Monoclinic Pb4Sn2Se3S3 from first principles

Pb4Sn2Se3S3 was built from Pb2SnS3 (Imm2) by replacing 50% of the S by Se in an ordered pattern.

We optimised the atoms and lattice with plane-wave r2SCAN, keeping the symmetry. For comparison we relaxed it with the hybrid HSE06 and PBEsol.

Computing times, on virtual CPUs of a shared AMD EPYC server
Method | k-points | One run
r2SCAN | 4×4×4 | 1.8 min on 1 CPU
PBEsol | 4×4×4 | 63 s on 1 CPU
r2SCAN+rVV10 | 4×4×4 | 59 s on 1 CPU
HSE06 | 2×2×2 | 1.7 min on 1 CPU
B3LYP | 2×2×2 | 82 s on 1 CPU
One run is the wall time to compute the 12-atom cell from scratch, at fixed geometry with those k-points, plus any analysis of its bands, orbitals and charges, which differs between methods. Semilocal runs correct the energies, forces and stresses of HSE06 and B3LYP for a coarse k-mesh, and a single run's time leaves them out.

A machine-learned potential finds that this structure, once disturbed, distorts and gains at least 6 meV per atom. Spin-orbit coupling is left out of the properties listed below, though the crystal holds Pb. The formation energy's elemental references include the S8 molecule. The HSE06 k-mesh is coarse, which can put its gap about 0.05 eV off.

The crystal is monoclinic (C2). Its primitive cell in extended XYZ format, in Å:
12
Lattice="4.2468 0 6.0421 -4.2436 0 6.0398 2.1218 -6.4614 -3.0199" pbc="T T T"
S -0.028 -0.044 3.02
S -0.027 -0.092 9.061
S -0.028 -4.495 3.02
Se 4.217 -4.407 3.022
Se 2.095 -2.187 6.042
Se -2.15 -2.199 6.04
Sn 2.042 -6.357 3.001
Sn -2.099 -6.357 3.04
Pb 2.098 -2.019 3.038
Pb 2.092 -2.019 9.045
Pb 4.211 -4.296 6.089
Pb -0.021 -4.296 5.994

Band gap (eV): r2SCAN gives 0.33, HSE06 gives 0.50, PBEsol gives 0.00
Formation energy (eV/atom): r2SCAN gives −0.583, HSE06 gives −0.506, PBEsol gives −0.509
Volume per atom (Å³): r2SCAN gives 27.62, HSE06 gives 27.57, PBEsol gives 26.33

In r2SCAN the valence edge is mainly S p and Se p; the conduction edge is mainly Pb p and Sn p. The hybrid B3LYP in a DFT program disagrees on the band gap, giving 1.54 eV.

The polar vibrations of monochalcogenides of Ge, Sn or Pb are sensitive to the pseudopotential, the basis and, with a narrow gap or none, the k-mesh. Under one functional, two programs can differ on them by tens of cm⁻¹, and even on whether the cell is stable, so a difference between methods needn't come from the functional. At 0 K, r2SCAN finds it unstable, with imaginary vibration at the zone centre (down to 114i cm⁻¹).